Relaxed structures from a DFT study of Cr on Si's site in Si3N4 (P63/m)

They can include metastable forms and reference structures, such as a clean host or a free molecule. Learned potentials proposed many of the starting structures, and made any amorphous part.

A periodic cell (CrN48Si35, charge +2), relaxed in r2SCAN:
84
Lattice="3.8028 -6.5866 5.8122 -7.6055 0 5.8122 -3.8028 -6.5866 -5.8122" pbc="T T T"
N -2.773 -8.782 -2.177
N -6.184 -6.382 -2.174
N -2.432 -4.62 -2.163
N -1.021 -11.004 -0.774
Si -3.6 -9.258 -0.731
N -5.172 -8.551 -0.721
N -9.027 -6.787 -0.724
N -1.41 -6.795 -0.723
Si -6.214 -5.433 -0.716
Si -1.586 -5.064 -0.704
N -4.827 -4.397 -0.705
N -1.373 -1.978 -0.729
Cr -0.254 -10.54 0.727
N -7.604 -8.775 0.734
N -2.765 -8.798 0.728
N 0.017 -8.799 0.721
Si -6.013 -8.102 0.727
Si -8.988 -7.746 0.726
Si -1.419 -7.724 0.728
N -6.198 -6.378 0.729
N -2.43 -4.616 0.735
Si -4.01 -3.905 0.747
N -3.797 -2.192 0.721
Si -2.2 -1.537 0.729
Si -2.482 -12.055 2.186
Si -5.402 -11.657 2.159
N -3.808 -10.971 2.18
N -1.025 -11.003 2.227
Si -3.601 -9.253 2.184
N -5.177 -8.551 2.18
N -9.035 -6.788 2.177
N -1.4 -6.794 2.178
Si -6.212 -5.432 2.179
Si 1.384 -5.425 2.173
Si -9.169 -5.075 2.232
Si -1.589 -5.06 2.183
N -7.603 -4.389 2.173
N -4.828 -4.398 2.187
N 0.004 -4.395 2.182
Si -7.379 -2.674 2.178
Si 0.214 -2.679 2.177
N -1.368 -1.973 2.184
N -6.234 -11.199 3.618
Si -7.795 -10.47 3.567
N -7.605 -8.765 3.649
N -2.774 -8.772 3.63
N 0.006 -8.769 3.605
Si -6.006 -8.09 3.627
Si 1.609 -8.109 3.633
Si -9.003 -7.739 3.634
Si -1.385 -7.734 3.634
N -6.197 -6.377 3.632
N 1.433 -6.383 3.626
N -2.429 -4.615 3.629
Si -4.012 -3.906 3.633
N -6.589 -2.17 3.63
N -3.801 -2.187 3.641
Si -2.204 -1.53 3.636
Si -5.187 -1.157 3.628
Si -0.188 -10.473 3.695
Si -5.368 -11.663 5.034
N -3.8 -10.976 5.085
Si -3.579 -9.26 5.085
N -5.18 -8.576 5.08
N -1.39 -6.788 5.083
Si 1.323 -5.469 5.08
Si -6.221 -5.423 5.079
Si -1.601 -5.066 5.079
N -7.605 -4.392 5.082
N -4.825 -4.404 5.079
N -0.002 -4.388 5.089
Si -7.39 -2.675 5.085
N -6.241 -11.203 6.539
N -2.783 -8.754 6.536
Si -5.959 -8.081 6.534
Si -1.373 -7.74 6.536
N -6.192 -6.381 6.534
N 1.431 -6.386 6.539
N -2.43 -4.611 6.529
Si -4.013 -3.903 6.518
N -6.584 -2.176 6.538
N -5.181 -8.582 7.986
N -1.393 -6.788 7.989
N -4.822 -4.404 7.97

A periodic cell (CrN48Si35, atomic moments summing to 1.8 μB), relaxed in r2SCAN:
84
Lattice="3.8028 -6.5866 5.8122 -7.6055 0 5.8122 -3.8028 -6.5866 -5.8122" pbc="T T T"
N -2.781 -8.764 -2.178
N -6.225 -6.402 -2.163
N -2.413 -4.601 -2.169
N -1.056 -11.039 -0.831
Si -3.586 -9.275 -0.729
N -5.166 -8.559 -0.722
N -9.012 -6.796 -0.731
N -1.428 -6.778 -0.731
Si -6.221 -5.44 -0.72
Si -1.584 -5.052 -0.721
N -4.815 -4.426 -0.698
N -1.374 -1.968 -0.732
Cr -0.255 -10.452 0.727
N -7.6 -8.78 0.722
N -2.754 -8.795 0.727
N 0.016 -8.674 0.727
Si -6.008 -8.108 0.727
Si -8.982 -7.738 0.726
Si -1.408 -7.699 0.728
N -6.197 -6.386 0.734
N -2.417 -4.604 0.734
Si -4.008 -3.914 0.739
N -3.8 -2.198 0.727
Si -2.208 -1.52 0.725
Si -2.446 -12.042 2.196
Si -5.401 -11.66 2.171
N -3.813 -10.987 2.172
Si -3.588 -9.276 2.182
N -5.167 -8.556 2.178
N -9.011 -6.795 2.185
N -1.433 -6.781 2.189
Si -6.219 -5.435 2.182
Si 1.388 -5.423 2.175
Si -9.186 -5.069 2.193
Si -1.587 -5.054 2.187
N -7.594 -4.391 2.189
N -4.817 -4.416 2.184
N 0.005 -4.386 2.182
Si -7.386 -2.677 2.181
Si 0.215 -2.669 2.178
N -1.372 -1.969 2.18
N -1.053 -11.048 2.283
N -6.222 -11.199 3.622
Si -7.809 -10.502 3.6
N -7.599 -8.782 3.632
N -2.779 -8.771 3.63
N -0.004 -8.792 3.632
Si -6.007 -8.104 3.631
Si 1.587 -8.115 3.624
Si -8.985 -7.744 3.635
Si -1.381 -7.747 3.633
N -6.194 -6.381 3.635
N 1.377 -6.398 3.61
N -2.425 -4.608 3.635
Si -4.011 -3.912 3.629
N -6.581 -2.176 3.633
N -3.8 -2.201 3.628
Si -2.209 -1.53 3.638
Si -5.179 -1.158 3.63
Si -0.207 -10.512 3.666
Si -5.385 -11.658 5.073
N -3.793 -10.979 5.078
Si -3.584 -9.266 5.083
N -5.163 -8.549 5.081
N -1.414 -6.797 5.085
Si 1.357 -5.453 5.065
Si -6.216 -5.42 5.079
Si -1.599 -5.073 5.085
N -7.598 -4.385 5.091
N -4.818 -4.402 5.074
N -0.012 -4.399 5.086
Si -7.391 -2.667 5.086
N -6.181 -11.211 6.539
N -2.779 -8.769 6.538
Si -5.97 -8.073 6.535
Si -1.379 -7.747 6.537
N -6.166 -6.357 6.531
N 1.403 -6.383 6.536
N -2.433 -4.62 6.533
Si -4.012 -3.908 6.524
N -6.584 -2.17 6.539
N -5.165 -8.551 7.989
N -1.41 -6.797 7.988
N -4.818 -4.405 7.967

A periodic cell (CrN48Si35, charge -2, atomic moments summing to 3.2 μB), relaxed in r2SCAN:
84
Lattice="3.8028 -6.5866 5.8122 -7.6055 0 5.8122 -3.8028 -6.5866 -5.8122" pbc="T T T"
N -2.795 -8.742 -2.178
N -2.389 -4.584 -2.177
N -6.283 -6.438 -2.146
N -1.173 -11.046 -0.95
Si -3.577 -9.285 -0.722
N -5.172 -8.57 -0.722
N -8.995 -6.801 -0.74
N -1.448 -6.763 -0.735
Si -6.196 -5.444 -0.732
Si -1.582 -5.046 -0.729
N -4.773 -4.463 -0.673
N -1.374 -1.958 -0.735
Cr -0.25 -10.502 0.726
N -7.599 -8.775 0.708
N -2.779 -8.754 0.726
N 0.034 -8.587 0.732
Si -6.005 -8.108 0.73
Si -8.976 -7.72 0.728
Si -1.374 -7.707 0.728
N -6.19 -6.387 0.739
N -2.39 -4.582 0.74
Si -3.989 -3.924 0.741
N -3.799 -2.205 0.733
Si -2.215 -1.508 0.72
Si -2.47 -12.042 2.212
Si -5.424 -11.659 2.176
N -3.848 -10.989 2.154
Si -3.582 -9.284 2.175
N -5.173 -8.56 2.182
N -8.987 -6.798 2.196
N -1.461 -6.769 2.196
Si -6.202 -5.44 2.189
Si 1.407 -5.418 2.181
Si -9.158 -5.057 2.176
Si -1.575 -5.054 2.191
N -7.55 -4.388 2.23
N -4.792 -4.435 2.183
N 0.015 -4.377 2.188
Si -7.383 -2.676 2.184
Si 0.217 -2.661 2.182
N -1.375 -1.968 2.177
N -1.15 -11.083 2.402
N -6.223 -11.205 3.63
Si -7.827 -10.512 3.632
Si -0.216 -10.54 3.64
N -7.6 -8.783 3.623
N -2.788 -8.756 3.625
Si -6.01 -8.117 3.645
Si 1.568 -8.131 3.607
Si -1.378 -7.753 3.622
Si -8.979 -7.742 3.645
N -6.179 -6.386 3.643
N 1.313 -6.428 3.586
N -2.425 -4.605 3.636
Si -4.008 -3.916 3.624
N -6.574 -2.172 3.638
N -3.802 -2.214 3.611
Si -2.215 -1.54 3.641
Si -5.17 -1.156 3.63
N -0.015 -8.81 3.658
N -3.748 -10.976 5.038
Si 1.333 -5.453 5.043
Si -5.356 -11.646 5.086
Si -3.58 -9.267 5.077
N -5.146 -8.538 5.085
N -1.43 -6.804 5.084
Si -6.208 -5.416 5.084
Si -1.614 -5.079 5.089
N -7.591 -4.377 5.101
N -4.82 -4.385 5.061
N -0.047 -4.401 5.09
Si -7.393 -2.659 5.086
N -6.036 -11.209 6.537
N -2.77 -8.779 6.538
Si -6 -8.068 6.537
Si -1.377 -7.753 6.535
N 1.353 -6.388 6.532
N -6.112 -6.328 6.529
N -2.457 -4.637 6.529
Si -4.019 -3.902 6.52
N -6.584 -2.155 6.54
N -5.145 -8.537 7.99
N -1.422 -6.801 7.984
N -4.812 -4.389 7.95

A periodic cell (CrN48Si35, charge -4, atomic moments summing to 3.1 μB), relaxed in r2SCAN:
84
Lattice="3.8028 -6.5866 5.8122 -7.6055 0 5.8122 -3.8028 -6.5866 -5.8122" pbc="T T T"
N -2.794 -8.731 -2.18
N -6.211 -6.414 -2.206
N -2.264 -4.518 -2.088
N -1.139 -11.014 -0.847
N -8.975 -6.815 -0.751
Si -6.155 -5.428 -0.776
N -4.714 -4.504 -0.771
Si -3.583 -9.265 -0.717
N -5.193 -8.586 -0.748
N -1.389 -6.784 -0.719
Si -1.52 -5.066 -0.695
N -1.347 -1.959 -0.724
N -7.591 -8.775 0.709
N -2.83 -8.686 0.696
Si -5.962 -8.133 0.75
Si -1.355 -7.77 0.733
Si -8.961 -7.71 0.737
N -6.173 -6.396 0.705
Si -3.968 -3.961 0.663
N -3.794 -2.232 0.725
Si -2.215 -1.514 0.712
N -0.004 -8.717 0.755
N -2.364 -4.606 0.752
Cr -0.313 -10.791 1.096
N -3.987 -11.079 2.092
N -4.78 -4.444 2.14
Si -2.502 -11.984 2.169
Si -3.357 -9.454 2.212
N -5.137 -8.624 2.176
N -8.986 -6.791 2.202
N -1.408 -6.788 2.197
Si -6.203 -5.449 2.162
Si 1.411 -5.444 2.173
Si -1.562 -5.084 2.197
Si -9.231 -5.035 2.196
N -7.555 -4.407 2.212
N 0.025 -4.389 2.196
Si -7.396 -2.702 2.186
Si 0.226 -2.668 2.186
N -1.374 -1.99 2.163
N -1.787 -10.464 2.467
Si -0.195 -10.575 3.399
N -6.274 -11.257 3.637
N -7.595 -8.791 3.613
Si -5.976 -8.155 3.608
Si 1.566 -8.146 3.622
Si -1.371 -7.76 3.646
Si -8.963 -7.74 3.649
N -6.148 -6.404 3.622
N 1.362 -6.422 3.596
N -2.421 -4.631 3.635
Si -3.997 -3.928 3.594
N -6.577 -2.203 3.645
N -3.797 -2.216 3.596
Si -2.208 -1.528 3.618
Si -5.182 -1.182 3.629
Si -7.851 -10.513 3.679
N -0.005 -8.801 3.681
N -2.884 -8.575 3.698
N -3.73 -10.971 4.998
Si 1.362 -5.433 5.048
N -4.815 -4.386 5.042
Si -5.342 -11.651 5.071
Si -3.606 -9.242 5.083
N -5.198 -8.59 5.098
N -1.388 -6.797 5.108
Si -6.175 -5.456 5.08
Si -1.606 -5.084 5.1
N -0.04 -4.392 5.074
Si -7.379 -2.683 5.1
N -7.53 -4.399 5.155
N -6.016 -11.205 6.502
N -2.781 -8.791 6.545
Si -6.064 -8.152 6.543
Si -1.375 -7.78 6.531
N -6.104 -6.378 6.528
N 1.326 -6.402 6.513
N -2.519 -4.688 6.51
Si -4.039 -3.895 6.519
N -6.566 -2.161 6.546
N -5.153 -8.555 7.997
N -1.478 -6.851 7.986
Si -1.715 -5.127 7.979
N -4.825 -4.386 7.966

A periodic cell (CrN48Si35, charge -3, atomic moments summing to 3.7 μB), relaxed in r2SCAN:
84
Lattice="3.8028 -6.5866 5.8122 -7.6055 0 5.8122 -3.8028 -6.5866 -5.8122" pbc="T T T"
N -2.816 -8.708 -2.187
N -6.257 -6.441 -2.16
N -2.39 -4.592 -2.175
N -1.304 -10.892 -0.992
Si -3.564 -9.297 -0.724
N -5.177 -8.583 -0.73
N -8.982 -6.801 -0.746
N -1.438 -6.773 -0.729
Si -6.17 -5.438 -0.748
Si -1.582 -5.06 -0.726
N -4.746 -4.465 -0.672
N -1.371 -1.962 -0.73
Cr -0.232 -10.74 0.715
N -7.599 -8.77 0.699
N -2.811 -8.727 0.725
N 0.018 -8.643 0.743
Si -5.999 -8.111 0.725
Si -8.974 -7.71 0.728
Si -1.355 -7.748 0.731
N -6.176 -6.384 0.731
N -2.38 -4.588 0.745
Si -3.975 -3.928 0.741
N -3.797 -2.208 0.737
Si -2.216 -1.501 0.719
N -3.879 -10.994 2.145
Si -2.474 -12.018 2.207
Si -5.447 -11.667 2.173
Si -3.576 -9.292 2.171
N -5.178 -8.568 2.181
N -8.975 -6.795 2.198
N -1.447 -6.775 2.195
Si -6.187 -5.442 2.188
Si 1.424 -5.416 2.187
Si -9.14 -5.053 2.176
Si -1.564 -5.065 2.192
N -4.781 -4.436 2.18
N 0.023 -4.379 2.196
Si -7.388 -2.68 2.186
Si 0.217 -2.658 2.181
N -1.381 -1.981 2.168
N -7.525 -4.39 2.26
N -1.259 -10.953 2.45
N -6.242 -11.222 3.631
Si -0.213 -10.521 3.624
N -7.595 -8.767 3.608
N -2.809 -8.726 3.628
Si -6.005 -8.117 3.644
Si 1.575 -8.12 3.614
Si -1.381 -7.756 3.621
Si -8.979 -7.74 3.645
N -6.159 -6.385 3.644
N 1.344 -6.417 3.601
N -2.431 -4.616 3.633
Si -4.006 -3.916 3.622
N -6.576 -2.17 3.641
N -3.802 -2.214 3.606
Si -2.211 -1.543 3.636
Si -5.171 -1.158 3.63
Si -7.836 -10.49 3.655
N -0.005 -8.794 3.68
N -3.721 -10.977 4.999
Si -5.338 -11.641 5.083
Si -3.587 -9.266 5.074
N -5.154 -8.544 5.088
N -1.437 -6.809 5.086
Si -6.204 -5.425 5.092
Si 1.33 -5.427 5.051
Si -1.629 -5.087 5.091
N -7.589 -4.384 5.109
N -4.825 -4.378 5.058
N -0.076 -4.407 5.095
Si -7.391 -2.664 5.089
N -5.911 -11.154 6.537
N -2.773 -8.786 6.539
Si -6.038 -8.105 6.542
Si -1.378 -7.76 6.532
N 1.333 -6.385 6.533
N -6.103 -6.339 6.537
N -2.479 -4.652 6.525
Si -4.026 -3.895 6.519
N -6.578 -2.158 6.539
N -5.145 -8.537 7.998
N -1.432 -6.81 7.982
N -4.806 -4.376 7.951

A periodic cell (CrN48Si35, charge -1, atomic moments summing to 2.5 μB), relaxed in r2SCAN:
84
Lattice="3.8028 -6.5866 5.8122 -7.6055 0 5.8122 -3.8028 -6.5866 -5.8122" pbc="T T T"
N -2.785 -8.752 -2.18
N -2.404 -4.591 -2.165
N -6.248 -6.416 -2.145
Si -4.012 -3.928 -2.124
N -1.102 -11.029 -0.94
Si -3.576 -9.28 -0.728
N -5.161 -8.561 -0.72
N -9.005 -6.8 -0.739
N -1.439 -6.772 -0.729
Si -6.215 -5.436 -0.713
Si -1.582 -5.05 -0.721
N -4.802 -4.435 -0.66
N -1.37 -1.957 -0.733
Cr -0.315 -10.531 0.727
N -7.596 -8.777 0.708
N -2.752 -8.797 0.728
N 0.01 -8.659 0.731
Si -6.003 -8.108 0.729
Si -8.977 -7.729 0.726
Si -1.379 -7.713 0.729
N -6.196 -6.387 0.741
N -2.402 -4.588 0.74
N -3.792 -2.19 0.738
Si -2.203 -1.5 0.724
Si -3.996 -3.91 0.754
Si -2.441 -12.034 2.22
Si -5.403 -11.659 2.171
N -3.82 -10.989 2.17
Si -3.58 -9.281 2.182
N -5.162 -8.556 2.178
N -9 -6.796 2.191
N -1.45 -6.776 2.191
Si -6.218 -5.434 2.186
Si 1.398 -5.424 2.165
Si -9.191 -5.065 2.183
Si -1.578 -5.055 2.189
N -7.588 -4.391 2.198
N -4.81 -4.42 2.19
N 0.013 -4.381 2.182
Si -7.392 -2.677 2.179
Si 0.219 -2.664 2.179
N -1.368 -1.96 2.18
N -1.093 -11.046 2.391
N -6.22 -11.2 3.617
Si -7.813 -10.5 3.58
N -7.596 -8.778 3.61
N -2.786 -8.762 3.635
Si -6.006 -8.109 3.635
Si 1.579 -8.121 3.616
Si -8.979 -7.741 3.641
Si -1.381 -7.748 3.629
N -6.189 -6.382 3.637
N 1.353 -6.411 3.59
N -2.419 -4.603 3.636
Si -4.005 -3.914 3.628
N -6.579 -2.176 3.63
N -3.797 -2.206 3.622
Si -2.208 -1.532 3.642
Si -5.173 -1.159 3.628
N -0.008 -8.793 3.662
Si 1.364 -5.446 5.038
Si -5.389 -11.655 5.081
N -3.786 -10.979 5.074
Si -3.59 -9.266 5.085
N -5.164 -8.55 5.084
N -1.42 -6.798 5.085
Si -6.212 -5.422 5.081
Si -1.597 -5.074 5.085
N -7.592 -4.381 5.094
N -4.816 -4.4 5.064
N -0.018 -4.402 5.081
Si -7.391 -2.663 5.084
N -6.166 -11.246 6.538
N -2.776 -8.771 6.538
Si -6.013 -8.09 6.535
Si -1.379 -7.747 6.536
N -6.154 -6.356 6.524
N 1.412 -6.362 6.535
N -2.431 -4.62 6.528
Si -4.007 -3.906 6.508
N -6.582 -2.162 6.537
N -4.812 -4.403 7.932
N -5.164 -8.551 7.987
N -1.412 -6.798 7.985

A periodic cell (CrN48Si35, charge +1, atomic moments summing to 0.9 μB), relaxed in r2SCAN:
84
Lattice="3.8028 -6.5866 5.8122 -7.6055 0 5.8122 -3.8028 -6.5866 -5.8122" pbc="T T T"
N -2.771 -8.773 -2.176
N -6.193 -6.385 -2.172
N -2.426 -4.61 -2.171
N -1.035 -11.002 -0.791
Si -3.595 -9.26 -0.73
N -5.168 -8.548 -0.723
N -9.012 -6.791 -0.731
N -1.419 -6.783 -0.727
Si -6.217 -5.429 -0.72
Si -1.586 -5.055 -0.716
N -4.821 -4.402 -0.705
N -1.367 -1.97 -0.729
Cr -0.258 -10.505 0.725
N -7.599 -8.773 0.729
N -2.765 -8.787 0.727
N 0.006 -8.747 0.725
Si -6.01 -8.098 0.726
Si -8.983 -7.738 0.725
Si -1.416 -7.708 0.728
N -6.194 -6.376 0.729
N -2.422 -4.606 0.733
Si -4.007 -3.905 0.743
N -3.794 -2.191 0.722
Si -2.199 -1.527 0.727
Si -2.463 -12.043 2.188
Si -5.399 -11.657 2.166
N -3.808 -10.972 2.176
N -1.037 -11.004 2.243
Si -3.596 -9.257 2.183
N -5.171 -8.547 2.178
N -9.019 -6.79 2.181
N -1.415 -6.782 2.183
Si -6.218 -5.427 2.179
Si 1.39 -5.422 2.173
Si -9.183 -5.071 2.202
Si -1.586 -5.052 2.184
N -7.603 -4.386 2.177
N -4.822 -4.403 2.184
N 0.008 -4.389 2.181
Si -7.383 -2.671 2.178
Si 0.221 -2.673 2.177
N -1.363 -1.967 2.182
N -6.23 -11.201 3.621
Si -7.795 -10.474 3.582
N -7.598 -8.765 3.646
N -2.772 -8.77 3.629
N 0.007 -8.77 3.616
Si -6.002 -8.09 3.63
Si 1.607 -8.105 3.63
Si -8.99 -7.735 3.634
Si -1.382 -7.734 3.633
N -6.194 -6.373 3.632
N 1.417 -6.382 3.622
N -2.425 -4.609 3.633
Si -4.01 -3.907 3.631
N -6.581 -2.171 3.629
N -3.797 -2.192 3.632
Si -2.204 -1.526 3.634
Si -5.178 -1.155 3.627
Si -0.192 -10.478 3.682
Si -5.379 -11.661 5.059
N -3.799 -10.974 5.08
Si -3.581 -9.259 5.085
N -5.169 -8.555 5.08
N -1.396 -6.787 5.083
Si 1.343 -5.455 5.077
Si -6.218 -5.42 5.079
Si -1.597 -5.064 5.082
N -7.602 -4.386 5.085
N -4.82 -4.401 5.078
N -0.002 -4.389 5.088
Si -7.385 -2.67 5.083
N -6.216 -11.217 6.536
N -2.777 -8.759 6.536
Si -5.971 -8.084 6.535
Si -1.374 -7.741 6.535
N -6.182 -6.372 6.533
N 1.427 -6.38 6.538
N -2.429 -4.613 6.532
Si -4.009 -3.901 6.52
N -6.58 -2.172 6.537
N -5.17 -8.559 7.989
N -1.393 -6.789 7.986
N -4.818 -4.398 7.969

A periodic cell (CrN48Si35, charge -3, atomic moments summing to 3.7 μB), relaxed in r2SCAN:
84
Lattice="3.8028 -6.5866 5.8122 -7.6055 0 5.8122 -3.8028 -6.5866 -5.8122" pbc="T T T"
N -2.8 -8.733 -2.182
N -6.286 -6.427 -2.159
N -2.37 -4.561 -2.186
N -1.173 -11.108 -1.004
N -8.987 -6.803 -0.754
Si -3.581 -9.276 -0.725
N -5.181 -8.565 -0.734
N -1.475 -6.746 -0.746
Si -6.191 -5.433 -0.747
Si -1.575 -5.033 -0.742
N -4.759 -4.468 -0.685
N -1.375 -1.949 -0.748
Cr -0.304 -10.428 0.662
N -7.594 -8.761 0.697
N -2.824 -8.697 0.719
Si -6.002 -8.097 0.726
Si -8.974 -7.707 0.722
Si -1.384 -7.687 0.726
N -6.182 -6.376 0.73
N -2.376 -4.561 0.732
Si -3.982 -3.922 0.726
N -3.801 -2.204 0.721
Si -2.218 -1.505 0.709
N 0.052 -8.461 0.768
N -3.835 -10.978 2.139
Si -2.446 -12.028 2.189
Si -5.411 -11.649 2.169
Si -3.586 -9.27 2.165
N -5.183 -8.555 2.184
N -8.98 -6.8 2.197
N -1.507 -6.748 2.201
Si -6.197 -5.431 2.183
Si -9.159 -5.056 2.155
Si -1.568 -5.041 2.185
N -7.543 -4.383 2.226
N -4.782 -4.431 2.172
N 0.025 -4.369 2.18
Si -7.384 -2.674 2.177
Si 0.22 -2.653 2.176
N -1.372 -1.96 2.166
N -1.122 -11.103 2.396
N -6.2 -11.195 3.619
Si -0.205 -10.536 3.615
N -7.6 -8.765 3.625
N -2.794 -8.751 3.619
Si 1.558 -8.127 3.588
Si -8.981 -7.736 3.648
Si -1.385 -7.744 3.612
N -6.166 -6.369 3.641
N 1.279 -6.432 3.565
N -2.414 -4.578 3.631
Si -3.998 -3.899 3.609
N -6.568 -2.167 3.629
N -3.799 -2.201 3.586
Si -2.215 -1.525 3.629
Si -5.167 -1.148 3.617
Si -7.803 -10.502 3.657
N -0.024 -8.802 3.661
Si -6.014 -8.104 3.651
N -3.743 -10.969 5.03
Si 1.33 -5.463 5.035
N -4.808 -4.354 5.047
Si -5.358 -11.644 5.096
Si -3.582 -9.262 5.074
N -5.138 -8.52 5.083
N -1.438 -6.794 5.077
Si -6.186 -5.394 5.081
Si -1.611 -5.067 5.083
N -7.58 -4.368 5.098
N -0.045 -4.395 5.086
Si -7.393 -2.647 5.076
N -6.037 -11.244 6.533
N -2.764 -8.778 6.533
Si -5.989 -8.027 6.536
Si -1.375 -7.746 6.525
N 1.327 -6.397 6.524
N -6.035 -6.281 6.525
N -2.45 -4.625 6.523
Si -4.011 -3.887 6.516
N -6.585 -2.142 6.532
N -5.133 -8.522 7.985
N -1.422 -6.794 7.971
Si -6.171 -5.394 7.996
N -4.791 -4.355 7.954

A periodic cell (CrN96Si71, charge +2), relaxed in r2SCAN:
168
Lattice="0 13.1731 0 11.4083 6.5866 0 -3.8028 6.5866 -11.6244" pbc="T T T"
N -2.429 8.556 -10.898
N 1.015 11.003 -10.9
N 3.803 10.977 -10.898
Si 5.4 11.631 -10.898
Si -2.159 11.681 -10.899
Si 2.426 12.018 -10.901
N -2.393 13.379 -10.901
N 5.219 13.371 -10.898
N 1.369 15.143 -10.902
Si -0.215 15.85 -10.902
Cr 7.362 15.807 -10.897
N -2.784 17.583 -10.899
N 0 17.567 -10.898
N 4.828 17.554 -10.897
N 7.612 17.55 -10.897
Si 1.588 18.243 -10.897
Si -1.382 18.596 -10.898
Si 6.173 18.628 -10.896
N 1.405 19.968 -10.896
N 5.176 21.726 -10.894
Si 3.594 22.434 -10.894
N -1.02 15.349 -9.451
N 3.794 15.371 -9.45
N -1.424 6.382 -9.445
Si -1.561 8.091 -9.389
N 0.001 8.785 -9.449
N 2.783 8.766 -9.444
Si 0.221 10.502 -9.443
N -1.381 11.187 -9.447
N 6.233 11.197 -9.444
N 2.405 12.968 -9.449
Si -2.421 14.335 -9.444
Si 5.116 14.288 -9.438
Si 2.193 14.689 -9.448
N 6.583 15.337 -9.404
Si 3.998 17.088 -9.437
N 2.427 17.797 -9.445
N 6.192 19.55 -9.445
Si 1.393 20.911 -9.443
Si 6.013 21.285 -9.441
N 7.604 21.952 -9.447
Si 7.819 23.668 -9.444
Si -1.389 5.423 -7.982
N -2.43 8.553 -7.975
Si 3.594 9.259 -7.989
N 1.015 11.002 -7.994
N 3.803 10.977 -7.995
Si 5.399 11.637 -7.988
Si -2.205 11.664 -7.988
Si 2.423 12.016 -7.993
N -2.39 13.379 -7.998
N 5.22 13.374 -7.989
N 1.372 15.144 -7.997
Si -0.212 15.849 -8.001
N -0.001 17.568 -7.996
N 4.825 17.57 -7.994
N 7.604 17.571 -8.014
Si 1.589 18.246 -7.989
Si 6.211 18.608 -7.986
N 1.406 19.969 -7.993
N 5.177 21.725 -7.991
N 8.621 24.166 -7.991
Si 7.419 15.868 -7.928
N -1.019 15.349 -6.551
N -1.413 6.376 -6.534
Si 1.386 7.743 -6.538
Si -1.584 8.098 -6.513
N 0 8.782 -6.543
N 2.785 8.763 -6.54
Si 0.209 10.499 -6.538
Si 7.814 10.494 -6.536
N -1.379 11.199 -6.543
N 6.232 11.2 -6.536
N 2.397 12.965 -6.545
Si 5.182 14.328 -6.528
Si 2.212 14.688 -6.547
N 3.803 15.366 -6.545
N 6.587 15.351 -6.519
Si 4.008 17.082 -6.536
N 2.427 17.792 -6.541
N 6.192 19.55 -6.539
Si 8.988 20.915 -6.541
Si 6.013 21.277 -6.537
N 7.606 21.95 -6.54
N 0.002 4.392 -5.081
Si 1.593 5.072 -5.088
Si -1.385 5.425 -5.081
N 1.41 6.795 -5.086
N 5.178 8.553 -5.086
Si 3.594 9.26 -5.087
N 1.017 10.997 -5.088
N 3.804 10.976 -5.085
N 8.624 10.991 -5.083
Si 5.395 11.652 -5.084
Si 2.422 12.013 -5.092
N 5.214 13.378 -5.082
N 1.374 15.144 -5.098
N 8.979 15.141 -5.074
Si 7.397 15.849 -5.062
Si -0.208 15.85 -5.109
N 4.818 17.582 -5.087
N 7.605 17.563 -5.09
Si 9.197 18.24 -5.087
Si 6.221 18.602 -5.085
N 9.019 19.965 -5.09
N -1.018 2.178 -3.652
Si 2.218 14.684 -3.66
N 2.423 4.615 -3.632
N 6.199 6.379 -3.633
Si 1.386 7.745 -3.636
Si 6.012 8.103 -3.636
N 0 8.777 -3.631
N 2.786 8.764 -3.634
N 7.606 8.778 -3.629
Si 0.21 10.494 -3.637
Si 7.812 10.494 -3.635
N 6.232 11.205 -3.629
N 2.39 12.964 -3.637
N 9.995 12.963 -3.627
Si 5.185 14.327 -3.63
Si 9.818 14.69 -3.624
N 6.584 15.349 -3.62
N 3.802 15.369 -3.63
Si 4.01 17.086 -3.636
N 10.033 17.784 -3.636
Si 8.986 20.915 -3.644
Si -0.186 2.696 -2.243
N -0.001 4.399 -2.156
Si 1.598 5.08 -2.186
Si 6.225 5.43 -2.184
N 1.413 6.794 -2.179
N 5.175 8.556 -2.183
Si 3.59 9.262 -2.183
N 1.015 10.995 -2.182
N 3.801 10.981 -2.175
N 8.628 10.982 -2.175
Si 5.393 11.657 -2.182
Si 2.414 12.01 -2.19
Si 10.013 12.02 -2.181
N 5.208 13.381 -2.175
N 1.373 15.14 -2.197
N 8.98 15.138 -2.172
Si 7.397 15.846 -2.172
N 4.818 17.588 -2.181
N 7.606 17.563 -2.178
Si 9.202 18.224 -2.184
N 9.025 19.961 -2.183
N 10.386 8.752 -0.766
Si 2.242 14.678 -0.783
Si 4.023 3.915 -0.731
N 2.422 4.601 -0.727
N 6.208 6.382 -0.729
Si 1.383 7.75 -0.733
Si 8.919 7.702 -0.734
Si 5.996 8.103 -0.731
N -0.001 8.779 -0.725
N 2.784 8.763 -0.729
N 7.597 8.784 -0.723
Si 0.213 10.495 -0.729
Si 7.801 10.501 -0.732
N 6.229 11.211 -0.724
N 2.379 12.968 -0.726
N 9.996 12.963 -0.722
Si 5.195 14.324 -0.725
Si 9.816 14.698 -0.722
N 3.804 15.371 -0.724
N 6.585 15.352 -0.72
N 10.035 17.783 -0.728
